Triclinic Ag2CdZn3Al2S8 from first principles

Ag2CdZn3Al2S8 was derived from Ag2CdZn3Ga2S8 (P1) by replacing Ga by Al.

Method
The geometry is from r2SCAN (our DFT code, 500 eV cutoff). Single-point runs followed with the hybrid HSE06 (VASP). Values from PBEsol (our DFT code) follow a separate relaxation.

Computing times, on virtual CPUs of a shared AMD EPYC server
Method | k-points | One run
r2SCAN (our DFT code) | 4×4×4 | 2.3 min on 1 CPU
PBEsol (our DFT code) | 4×4×4 | 97 s on 1 CPU
mBEEF (VASP) | 4×4×4 | not given
r2SCAN+SOC (our DFT code) | 4×4×4 | 2.1 min on 4 CPUs
HSE06 (VASP) | 2×2×2 | not given
One run is the wall time to compute the 16-atom cell from scratch, at fixed geometry with those k-points, plus any analysis of its bands, orbitals and charges, which differs between methods.

The formation energy's elemental references include the S8 molecule.

Structure
The crystal is triclinic, P1 (No. 1), with a = 6.412 Å, b = 6.672 Å, c = 7.892 Å, α = 89.9°, β = 89.9°, γ = 89.9°. Its sites are S (0.655, 0.039, 0.503), (0.640, 0.496, 0.772), (0.608, 0.499, 0.236), (0.601, 0.987, 0.000), (0.154, 0.647, 0.988), (0.141, 0.145, 0.268), (0.140, 0.177, 0.733), (0.108, 0.690, 0.518); Zn (0.504, 0.161, 0.250), (0.507, 0.169, 0.753), (0.005, 0.501, 0.752); Al (0.504, 0.658, 0.998), (0.009, 0.013, 0.508); Ag (0.994, 0.999, 0.994), (0.505, 0.683, 0.510); Cd (0.003, 0.501, 0.255).

Properties
Property | r2SCAN | HSE06 | PBEsol
Band gap (eV) | 2.44 | 3.11 | 1.82
Formation energy (eV/atom) | −0.936 | n/a | −0.769
Volume per atom (Å³) | 21.10 | n/a | 20.60
Mean static permittivity | 8.2 | n/a | 8.8
Bulk modulus (GPa) | n/a | n/a | 73

In r2SCAN the gap is direct; the valence edge is mainly S p and Ag d.

Stability
At 0 K, r2SCAN finds no imaginary vibration at the zone centre.